Relaxed structures: In8PAs3Sb4

In In8PAs3Sb4, one Sb atom in 12 (site 2 of 4) was replaced by Ge or Te. All runs used one cell of 48 atoms, in which the atoms and the lattice relaxed.

In8PAs3Sb4 (Cm), relaxed in r2SCAN:
{"group": "Cm", "cell": {"a": 7.722, "b": 4.46, "c": 29.319, "beta": 95.02}, "sites": [["As", "2a", 0.0353, 0, 0.1061], ["As", "2a", 0.152, 0, 0.4561], ["As", "2a", 0.4082, 0, 0.2246], ["In", "2a", 0.0053, 0, 0.0158], ["In", "2a", 0.1217, 0, 0.3652], ["In", "2a", 0.1278, 0.5, 0.8831], ["In", "2a", 0.2501, 0, 0.7501], ["In", "2a", 0.2509, 0.5, 0.2526], ["In", "2a", 0.3724, 0.5, 0.6171], ["In", "2a", 0.378, 0, 0.134], ["In", "2a", 0.4946, 0, 0.4837], ["P", "2a", 0.2802, 0.5, 0.3406], ["Sb", "2a", 0.027, 0.5, 0.5811], ["Sb", "2a", 0.1597, 0.5, 0.9795], ["Sb", "2a", 0.2822, 0, 0.8467], ["Sb", "2a", 0.4046, 0.5, 0.7138]]}

In8PAs3Sb4 (Cm), relaxed in PBEsol:
{"group": "Cm", "cell": {"a": 7.687, "b": 4.439, "c": 29.149, "beta": 95.03}, "sites": [["As", "2a", 0.0356, 0, 0.1068], ["As", "2a", 0.1519, 0, 0.4558], ["As", "2a", 0.4085, 0, 0.2254], ["In", "2a", 0.0055, 0, 0.0165], ["In", "2a", 0.1215, 0, 0.3643], ["In", "2a", 0.1278, 0.5, 0.8834], ["In", "2a", 0.25, 0, 0.75], ["In", "2a", 0.251, 0.5, 0.2529], ["In", "2a", 0.3722, 0.5, 0.6165], ["In", "2a", 0.3783, 0, 0.1347], ["In", "2a", 0.4942, 0, 0.4826], ["P", "2a", 0.2803, 0.5, 0.341], ["Sb", "2a", 0.0268, 0.5, 0.5804], ["Sb", "2a", 0.1598, 0.5, 0.9797], ["Sb", "2a", 0.2822, 0, 0.8466], ["Sb", "2a", 0.4045, 0.5, 0.7134]]}

Ge substituting for Sb (site 2 of 4) in In8PAs3Sb4 (Cm), 1 in 12, relaxed in r2SCAN:
48
Lattice="-6.6596 -3.8465 0.0003 -6.657 3.8419 0.0018 2.2237 -1.2863 -29.1685" pbc="T T T"
In -6.655 -1.288 -28.693
In -2.216 -1.287 -28.693
In -4.435 2.556 -28.692
As -6.655 -1.288 -26.064
As -2.216 -1.287 -26.064
As -4.435 2.557 -26.063
In -4.435 -2.569 -25.233
In -6.653 1.274 -25.23
In -2.214 1.276 -25.233
As -4.435 -2.57 -22.595
As -6.653 1.274 -22.592
As -2.214 1.275 -22.595
In -6.654 -3.851 -21.761
In -8.872 -0.009 -21.76
In -4.432 -0.007 -21.761
P -6.654 -3.849 -19.203
P -8.875 -0.01 -19.202
P -4.431 -0.008 -19.203
In -6.653 -1.283 -18.462
In -2.208 -1.291 -18.463
In -4.437 2.553 -18.461
As -6.654 -1.272 -15.821
As -2.2 -1.296 -15.821
As -4.448 2.548 -15.82
In -4.434 -2.57 -15.032
In -2.213 1.275 -15.031
In -6.652 1.273 -14.885
Sb -4.439 -2.565 -12.197
Ge -6.658 1.277 -12.245
Sb -2.218 1.277 -12.196
In 0.007 -0.163 -11.27
In -8.736 0.072 -11.271
In -4.572 0.076 -11.269
Sb -6.663 -3.839 -8.421
Sb -8.887 -0.006 -8.421
Sb -4.438 -0.003 -8.419
In -6.661 -1.273 -7.347
In -2.212 -1.288 -7.35
In -4.449 2.557 -7.346
Sb -11.099 -1.282 -4.514
Sb -6.663 -1.283 -4.516
Sb -2.225 -1.28 -4.518
In -4.442 -2.562 -3.428
In -6.66 1.281 -3.43
In -2.221 1.281 -3.428
Sb -4.443 -2.563 -0.617
Sb -6.66 1.28 -0.618
Sb -2.221 1.282 -0.617

Ge substituting for Sb (site 2 of 4) in In8PAs3Sb4 (Cm), 1 in 12, relaxed in PBEsol:
48
Lattice="-6.6261 -3.8282 0.0027 -6.6239 3.8244 0.0051 2.225 -1.2839 -29.0506" pbc="T T T"
In -6.606 -1.288 -28.57
In -2.191 -1.287 -28.573
In -4.398 2.537 -28.57
As -6.611 -1.285 -25.951
As -2.195 -1.284 -25.954
As -4.402 2.541 -25.951
In -4.402 -2.561 -25.129
In -6.609 1.265 -25.125
In -2.193 1.266 -25.129
As -4.404 -2.559 -22.498
As -6.611 1.267 -22.494
As -2.195 1.268 -22.499
In -6.612 -3.835 -21.668
In -8.819 -0.01 -21.665
In -4.401 -0.009 -21.668
P -6.614 -3.831 -19.119
P -8.823 -0.009 -19.116
P -4.402 -0.008 -19.119
In -6.612 -1.279 -18.391
In -2.191 -1.285 -18.393
In -4.407 2.541 -18.391
As -6.614 -1.266 -15.755
As -2.182 -1.29 -15.756
As -4.418 2.536 -15.755
In -8.821 -2.559 -14.966
In -4.404 -2.558 -14.968
In -6.61 1.267 -14.837
Ge -6.622 1.273 -12.204
Sb -8.83 -2.554 -12.14
Sb -4.414 -2.553 -12.143
In 0.009 -0.163 -11.221
In -8.687 0.073 -11.216
In -4.545 0.074 -11.219
Sb -6.627 -3.82 -8.387
Sb -8.84 -0.006 -8.384
Sb -4.412 -0.004 -8.387
In -6.623 -1.268 -7.311
In -2.196 -1.283 -7.316
In -4.423 2.543 -7.311
Sb -11.04 -1.278 -4.493
Sb -6.626 -1.28 -4.496
Sb -2.211 -1.276 -4.5
In -4.415 -2.554 -3.411
In -6.623 1.271 -3.414
In -2.206 1.272 -3.411
Sb -4.419 -2.553 -0.614
Sb -6.626 1.273 -0.615
Sb -2.209 1.274 -0.614

Te substituting for Sb (site 2 of 4) in In8PAs3Sb4 (Cm), 1 in 12, relaxed in r2SCAN:
48
Lattice="-6.7161 -3.876 -0.0013 -6.7174 3.8783 -0.0026 2.2308 -1.2878 -29.121" pbc="T T T"
In -6.722 -1.286 -28.639
In -2.246 -1.288 -28.638
In -4.486 2.588 -28.639
As -6.723 -1.287 -26.01
As -2.245 -1.288 -26.008
As -4.485 2.589 -26.009
In -4.484 -2.58 -25.231
In -6.724 1.297 -25.231
In -2.246 1.297 -25.231
As -4.484 -2.58 -22.573
As -6.724 1.297 -22.574
As -2.245 1.296 -22.574
In -8.963 0.005 -21.807
In -4.485 0.005 -21.806
In -0.007 0.004 -21.805
P -8.961 0.006 -19.212
P -4.486 0.006 -19.211
P -0.006 0.003 -19.21
In -11.2 -1.285 -18.566
In -6.724 -1.288 -18.565
In -2.247 -1.287 -18.563
As -11.193 -1.282 -15.863
As -6.722 -1.296 -15.862
As -2.254 -1.283 -15.861
In -6.725 1.298 -15.223
In -8.962 -2.578 -15.127
In -4.485 -2.58 -15.126
Sb -4.48 -2.581 -12.251
Sb -2.243 1.294 -12.251
Te -6.723 1.297 -12.21
In -6.72 -3.79 -11.095
In -9.032 -0.037 -11.096
In -4.413 -0.037 -11.095
Sb -8.941 0.012 -8.293
Sb -4.494 0.009 -8.291
Sb -0.001 -0.018 -8.291
In -11.181 -1.282 -7.237
In -6.719 -1.307 -7.235
In -2.254 -1.283 -7.231
Sb -11.192 -1.29 -4.429
Sb -6.716 -1.294 -4.428
Sb -2.239 -1.292 -4.424
In -4.478 -2.585 -3.37
In -6.716 1.293 -3.378
In -2.239 1.293 -3.369
Sb -4.476 -2.586 -0.565
Sb -6.714 1.292 -0.571
Sb -2.238 1.292 -0.565

Te substituting for Sb (site 2 of 4) in In8PAs3Sb4 (Cm), 1 in 12, relaxed in PBEsol:
48
Lattice="-6.6807 -3.8552 -0.0016 -6.6823 3.8579 -0.0033 2.2169 -1.2796 -28.9709" pbc="T T T"
In -6.689 -1.278 -28.493
In -2.238 -1.279 -28.491
In -4.464 2.574 -28.493
As -6.689 -1.279 -25.873
As -2.236 -1.28 -25.87
As -4.463 2.576 -25.873
In -4.462 -2.566 -25.1
In -6.691 1.292 -25.1
In -2.236 1.291 -25.1
As -4.461 -2.566 -22.454
As -6.69 1.292 -22.453
As -2.235 1.291 -22.454
In -6.689 -3.849 -21.688
In -8.917 0.006 -21.689
In -4.462 0.006 -21.688
P -8.916 0.007 -19.108
P -4.463 0.006 -19.107
P -0.008 0.005 -19.105
In -6.69 -1.278 -18.469
In -2.235 -1.28 -18.468
In -4.463 2.577 -18.469
As -11.135 -1.274 -15.783
As -6.688 -1.288 -15.781
As -2.243 -1.274 -15.78
In -6.691 1.293 -15.133
In -8.916 -2.563 -15.05
In -4.462 -2.565 -15.048
Sb -4.457 -2.566 -12.195
Te -6.688 1.292 -12.154
Sb -2.232 1.288 -12.195
In -6.685 -3.772 -11.042
In -8.982 -0.034 -11.044
In -4.394 -0.033 -11.041
Sb -8.891 0.014 -8.255
Sb -4.475 0.013 -8.251
Sb -0.002 -0.021 -8.251
In -11.12 -1.271 -7.203
In -6.684 -1.304 -7.201
In -2.247 -1.273 -7.198
Sb -11.132 -1.282 -4.41
Sb -6.681 -1.289 -4.408
Sb -2.23 -1.284 -4.405
In -4.454 -2.571 -3.352
In -6.682 1.286 -3.367
In -2.228 1.286 -3.352
Sb -4.452 -2.572 -0.563
Sb -6.68 1.285 -0.573
Sb -2.226 1.284 -0.563
